Relaxed structures: Mg2C3

In Mg2C3, a fraction x of the Mg atoms was replaced by Ca. Every composition used one cell of 10 atoms with 4 of these sites, and the atoms and the lattice relaxed.

CaMgC3 (Pmn21), relaxed in r2SCAN+D3(BJ)-ATM:
{"group": "Pmn2_1", "cell": {"a": 3.916, "b": 5.731, "c": 6.422}, "sites": [["C", "2a", 0, 0.0041, 0.9043], ["C", "2a", 0, 0.5848, 0.0768], ["C", "2a", 0, 0.8028, 0.9977], ["Ca", "2a", 0, 0.193, 0.2459], ["Mg", "2a", 0, 0.3463, 0.7753]]}
